Relaxed structures: CdAs2

In CdAs2, one Cd atom in 8 was replaced by Sc, Re or Ir. All runs used one cell of 24 atoms, in which the atoms and the lattice relaxed.

Sc substituting for Cd in CdAs2 (I4122), 1 in 8, relaxed in r2SCAN:
{"group": "I222", "cell": {"a": 9.422, "b": 11.382, "c": 11.384}, "sites": [["As", "8k", 0.0621, 0.0942, 0.3474], ["As", "8k", 0.0643, 0.4069, 0.1616], ["As", "8k", 0.1838, 0.0963, 0.1561], ["As", "8k", 0.1932, 0.4069, 0.3497], ["Cd", "2b", 0, 0.5, 0.5], ["Cd", "4f", 0.2463, 0.5, 0], ["Cd", "8k", 0.1244, 0.2502, 0.7452], ["Sc", "2a", 0, 0, 0]]}

Sc substituting for Cd in CdAs2 (I4122), 1 in 8, relaxed in PBEsol:
{"group": "I222", "cell": {"a": 9.366, "b": 11.197, "c": 11.228}, "sites": [["As", "8k", 0.0619, 0.3496, 0.904], ["As", "8k", 0.0652, 0.1608, 0.5945], ["As", "8k", 0.1843, 0.1545, 0.9004], ["As", "8k", 0.1946, 0.3529, 0.5943], ["Cd", "2b", 0, 0.5, 0.5], ["Cd", "4f", 0.2457, 0, 0.5], ["Cd", "8k", 0.1237, 0.2534, 0.2498], ["Sc", "2a", 0, 0, 0]]}

Re substituting for Cd in CdAs2 (I4122), 1 in 8, spin-polarized, relaxed in r2SCAN:
{"group": "I222", "cell": {"a": 9.159, "b": 11.325, "c": 11.421}, "sites": [["As", "8k", 0.0617, 0.1657, 0.5945], ["As", "8k", 0.0632, 0.3486, 0.9072], ["As", "8k", 0.1669, 0.1458, 0.9133], ["As", "8k", 0.1966, 0.3531, 0.6012], ["Cd", "2b", 0, 0.5, 0.5], ["Cd", "4f", 0.2404, 0, 0.5], ["Cd", "8k", 0.1298, 0.2676, 0.254], ["Re", "2a", 0, 0, 0]]}

Re substituting for Cd in CdAs2 (I4122), 1 in 8, spin-polarized, relaxed in PBEsol:
{"group": "I222", "cell": {"a": 9.051, "b": 11.15, "c": 11.301}, "sites": [["As", "8k", 0.0625, 0.1693, 0.5961], ["As", "8k", 0.0638, 0.3541, 0.9056], ["As", "8k", 0.1644, 0.145, 0.9092], ["As", "8k", 0.2035, 0.3597, 0.6028], ["Cd", "2b", 0, 0.5, 0.5], ["Cd", "4f", 0.2332, 0, 0.5], ["Cd", "8k", 0.1298, 0.2721, 0.2536], ["Re", "2a", 0, 0, 0]]}

Ir substituting for Cd in CdAs2 (I4122), 1 in 8, relaxed in r2SCAN:
{"group": "I222", "cell": {"a": 9.236, "b": 11.332, "c": 11.346}, "sites": [["As", "8k", 0.058, 0.1585, 0.5963], ["As", "8k", 0.0636, 0.3458, 0.9073], ["As", "8k", 0.1682, 0.1448, 0.9206], ["As", "8k", 0.1883, 0.3467, 0.6032], ["Cd", "2b", 0, 0.5, 0.5], ["Cd", "4f", 0.2444, 0, 0.5], ["Cd", "8k", 0.1312, 0.2642, 0.2547], ["Ir", "2a", 0, 0, 0]]}

Ir substituting for Cd in CdAs2 (I4122), 1 in 8, relaxed in PBEsol:
{"group": "I222", "cell": {"a": 9.127, "b": 11.189, "c": 11.215}, "sites": [["As", "8k", 0.0566, 0.4012, 0.1591], ["As", "8k", 0.0647, 0.0943, 0.3495], ["As", "8k", 0.1673, 0.0819, 0.1448], ["As", "8k", 0.1908, 0.3943, 0.3497], ["Cd", "2b", 0, 0.5, 0.5], ["Cd", "4f", 0.2392, 0.5, 0], ["Cd", "8k", 0.132, 0.2545, 0.7286], ["Ir", "2a", 0, 0, 0]]}
